Computed properties of Hf2PdCu3 (P4mm)

Hf2PdCu3 was derived from Hf2PdAu3 (P4mm) by replacing Au by Cu.

How was it computed?
Structure relaxed by r2SCAN in our DFT code. Relaxed separately: PBEsol (our DFT code).

Computing times, on virtual CPUs of a shared Intel Xeon server
Method | k-points | One run
r2SCAN (our DFT code) | 10×10×4 | 87 s on 1 CPU
PBEsol (our DFT code) | 10×10×4 | 75 s on 1 CPU
MS-B86bl (VASP) | 10×10×4 | not given
r2SCAN+D3(BJ)+SOC (our DFT code) | 10×10×4 | 4.2 min on 1 CPU
HSE06 (our DFT code) | 8×8×3 | 72 s on 4 CPUs
One run is the wall time to compute the 6-atom cell from scratch, at fixed geometry with those k-points, plus any analysis of its bands, orbitals and charges, which differs between methods.

The plasma energy is the unscreened one, from the bands' slopes on the Fermi surface, which was sampled on a fine grid of its own, and not on the k-mesh. It is not the plasmon's energy, which is shifted by transitions between bands. Among metals that have been measured, Drude fits to optical data mostly come within 10% of such values for simple and noble metals. They are up to about 40% lower for transition metals and their compounds, and lower still for strongly correlated ones. The mean over directions is a root mean square, and can be far from the value in any one direction: here the values in the basal plane and along c differ by a factor of up to 2.1. Spin-orbit coupling can matter with Hf: in tests on metals with 5d elements, it lowered the plasma energy by 5% typically and 17% at most. The resistivity is only the part that phonons cause in a perfect, ordered crystal, by the Boltzmann equation with harmonic phonons and no thermal expansion. In tests, half of 74 compounds measured 1.1 to 2 times r2SCAN's value, or 1.2 to 2.1 times PBEsol's, in part from their defects. A quarter measured more, carbides often several times as much, and a few about a third less than was computed. Spin-orbit coupling is left out, and can matter with Hf: in tests with Ta, W, Re, Ir and Pt, leaving it out put the resistivity 4 to 36% low. The mean over directions is the inverse of the mean conductivity, and is near a polycrystal's value.

What does the calculation predict?
Property | Method and value
Formation energy (eV/atom) | r2SCAN gives −0.334, PBEsol gives −0.338
Volume per atom (Å³) | r2SCAN gives 15.41, PBEsol gives 15.15
Resistivity from phonons at 300 K (mean over directions), in μΩ cm | r2SCAN gives 29.3, PBEsol gives 30.8
Drude plasma energy (mean over directions), in eV | r2SCAN gives 3.27, PBEsol gives 3.35

It has no band gap in r2SCAN. It has none in HSE06 either.

What is known of its stability?
At 0 K, r2SCAN finds no imaginary vibration in a supercell of 192 atoms.

Where are the atoms?
data_Hf2PdCu3
_symmetry_space_group_name_H-M 'P4mm'
_symmetry_Int_Tables_number 99
_cell_length_a 3.337
_cell_length_b 3.337
_cell_length_c 8.303
_cell_angle_alpha 90
_cell_angle_beta 90
_cell_angle_gamma 90
loop_
_atom_site_label
_atom_site_fract_x
_atom_site_fract_y
_atom_site_fract_z
Pd1 0 0 0.3272
Hf1 0 0 0.9942
Hf2 0.5 0.5 0.4986
Cu1 0 0 0.6729
Cu2 0.5 0.5 0.1592
Cu3 0.5 0.5 0.8221